Relaxed structures: HfZr2TiO8

A uniaxial stress strained HfZr2TiO8 along [100]. Positive strain is tensile. Indices refer to the conventional cell of the ordered crystal (I-42m). The atoms and the rest of the lattice relaxed, so that the only stress is the imposed one.

HfZr2TiO8 (I-42m), -3% uniaxial strain along [100], relaxed in r2SCAN (VASP):
{"group": "I222", "cell": {"a": 4.881, "b": 5.085, "c": 10.487}, "sites": [["Hf", "2a", 0, 0, 0], ["O", "8k", 0.211, 0.2042, 0.1557], ["O", "8k", 0.2294, 0.2203, 0.4091], ["Ti", "2c", 0, 0, 0.5], ["Zr", "4j", 0, 0.5, 0.2454]]}

HfZr2TiO8 (I-42m), -3% uniaxial strain along [100], relaxed in PBEsol (VASP):
{"group": "I222", "cell": {"a": 4.863, "b": 5.067, "c": 10.42}, "sites": [["Hf", "2a", 0, 0, 0], ["O", "8k", 0.2112, 0.2053, 0.1547], ["O", "8k", 0.2285, 0.2208, 0.4078], ["Ti", "2c", 0, 0, 0.5], ["Zr", "4j", 0, 0.5, 0.2459]]}

HfZr2TiO8 (I-42m), -1.5% uniaxial strain along [100], relaxed in r2SCAN (VASP):
{"group": "I222", "cell": {"a": 4.956, "b": 5.057, "c": 10.44}, "sites": [["Hf", "2a", 0, 0, 0], ["O", "8k", 0.2087, 0.2054, 0.1557], ["O", "8k", 0.2268, 0.2222, 0.4087], ["Ti", "2c", 0, 0, 0.5], ["Zr", "4j", 0, 0.5, 0.2478]]}

HfZr2TiO8 (I-42m), -1.5% uniaxial strain along [100], relaxed in PBEsol (VASP):
{"group": "I222", "cell": {"a": 4.939, "b": 5.04, "c": 10.374}, "sites": [["Hf", "2a", 0, 0, 0], ["O", "8k", 0.2092, 0.2063, 0.1546], ["O", "8k", 0.2262, 0.2224, 0.4074], ["Ti", "2c", 0, 0, 0.5], ["Zr", "4j", 0, 0.5, 0.248]]}

HfZr2TiO8 (I-42m), +1.5% uniaxial strain along [100], relaxed in r2SCAN (VASP):
{"group": "I222", "cell": {"a": 5.006, "b": 5.107, "c": 10.376}, "sites": [["Hf", "2a", 0, 0, 0], ["O", "8k", 0.2072, 0.2037, 0.8439], ["O", "8k", 0.2262, 0.2213, 0.5912], ["Ti", "2c", 0, 0, 0.5], ["Zr", "4j", 0, 0.5, 0.2477]]}

HfZr2TiO8 (I-42m), +1.5% uniaxial strain along [100], relaxed in PBEsol (VASP):
{"group": "I222", "cell": {"a": 4.989, "b": 5.089, "c": 10.312}, "sites": [["Hf", "2a", 0, 0, 0], ["O", "8k", 0.2076, 0.2047, 0.8448], ["O", "8k", 0.2256, 0.2216, 0.5924], ["Ti", "2c", 0, 0, 0.5], ["Zr", "4j", 0, 0.5, 0.248]]}

HfZr2TiO8 (I-42m), +3% uniaxial strain along [100], relaxed in r2SCAN (VASP):
{"group": "I222", "cell": {"a": 4.982, "b": 5.182, "c": 10.358}, "sites": [["Hf", "2a", 0, 0, 0], ["O", "8k", 0.2081, 0.2009, 0.8435], ["O", "8k", 0.2286, 0.2182, 0.5908], ["Ti", "2c", 0, 0, 0.5], ["Zr", "4j", 0, 0.5, 0.2453]]}

HfZr2TiO8 (I-42m), +3% uniaxial strain along [100], relaxed in PBEsol (VASP):
{"group": "I222", "cell": {"a": 4.965, "b": 5.164, "c": 10.294}, "sites": [["Hf", "2a", 0, 0, 0], ["O", "8k", 0.2081, 0.2022, 0.8443], ["O", "8k", 0.2276, 0.219, 0.5919], ["Ti", "2c", 0, 0, 0.5], ["Zr", "4j", 0, 0.5, 0.2459]]}

HfZr2TiO8 (I-42m), +3% uniaxial strain along [100], other dimensions held, relaxed in r2SCAN (VASP):
{"group": "I222", "cell": {"a": 5.031, "b": 5.182, "c": 10.404}, "sites": [["Hf", "2a", 0, 0, 0], ["O", "8k", 0.2067, 0.2003, 0.8426], ["O", "8k", 0.2281, 0.2186, 0.5899], ["Ti", "2c", 0, 0, 0.5], ["Zr", "4j", 0, 0.5, 0.2459]]}

HfZr2TiO8 (I-42m), +3% uniaxial strain along [100], other dimensions held, relaxed in PBEsol (VASP):
{"group": "I222", "cell": {"a": 5.014, "b": 5.164, "c": 10.339}, "sites": [["Hf", "2a", 0, 0, 0], ["O", "8k", 0.2067, 0.2014, 0.8434], ["O", "8k", 0.2271, 0.2193, 0.5911], ["Ti", "2c", 0, 0, 0.5], ["Zr", "4j", 0, 0.5, 0.2464]]}
